Magnetic moments of RbCuVF5 (Imma)

The starting structure is that of CsPdNiF5 (Imma), with Ni replaced by V, Pd replaced by Cu, and Cs replaced by Rb.

Method
VASP relaxed the atoms and the lattice in PBE+U, with PBE PAW potentials (F, V_pv, Cu, Rb_sv), a 520 eV cutoff, Gaussian smearing of 0.05 eV, U = 3.25 eV on V d and 5×5×5 k-points along the computed cell's own vectors. r2SCAN was run once at that geometry, with no U, from the same starting spins. The spins are collinear and spin–orbit coupling is left out, so no moment has an orbital part. An atom's moment is the part within a sphere round it, so the atoms' moments needn't add up to the cell's. In a test, such moments on V to Ni lay typically 0.2 to 0.4 μB from measured ordered moments. In a test, a search of spin orders like the one below ended with antiparallel spins for three in four known antiferromagnets, and with parallel ones for seven in eight ferromagnets.

Computing times, on virtual CPUs of a shared Intel Xeon server
Method | k-points | Work | Runs | Total CPU time
PBE+U (VASP) | 5×5×5 | 1 cell of 16 atoms, relaxed | 3 | 5.8 h
r2SCAN (VASP) | 5×5×5 | 1 cell of 16 atoms, fixed geometry | 1 | 3.6 h
A total includes any relaxation, mostly from another method's geometry, and further runs for band edges, spin states, other properties or references, whose cells and meshes can differ.

A machine-learned potential finds that the relaxed structure, once disturbed, distorts and gains about 7 meV per atom or more. The PBE+U formation energy is against the pure elements, each relaxed by the same method but with no U on V. It includes the fitted corrections of Wang et al. (2021) that the Materials Project uses: −0.462 eV for each F and −1.700 eV for each V. In a test on known compounds, such values lay typically 0.05 eV per atom from measured enthalpies, and over 0.18 in one case of ten. It doesn't show whether the crystal is stable against other compounds.

Structure
The crystal is orthorhombic, Imma (No. 74), with a = 6.178 Å, b = 7.671 Å, c = 10.980 Å. These and the sites are of the conventional cell, and the computed one has 16 atoms.

Element | Site | Position | Spin moment in PBE+U (μB) | Spin moment in r2SCAN (μB)
F | 16j | 0.2302, 0.0603, 0.1158 | −0.01 | −0.01
F | 4e | 0, 3/4, 0.0698 | 0.01 | 0.02
V | 4a | 0, 0, 0 | 1.99 | 2.00
Cu | 4c | 1/4, 1/4, 1/4 | −0.08 | −0.14
Rb | 4e | 0, 1/4, 0.6002 | 0.00 | 0.00

Results
Property | Method and value
Net spin moment of the 16-atom cell | PBE+U gives 4.00 μB, r2SCAN gives 4.00 μB
Formation energy | PBE+U gives −2.703 eV/atom
Volume | PBE+U gives 16.26 Å³ per atom

In PBE+U the state given has parallel spins, and a gap at the computed k-points. Its spins started with sizes of 3 μB on V and 1 μB on Cu. The crystal was first relaxed from a start with parallel spins, and one other pattern of signs was then tried at that geometry. The first state is the one given. The other had antiparallel spins that cancel, and lay within 1 meV per atom of V of it, above or below. So small a difference leaves the true order open. The relaxation kept the symmetry of the atoms and their starting spins. Any distortions of under 0.02 Å were then averaged out.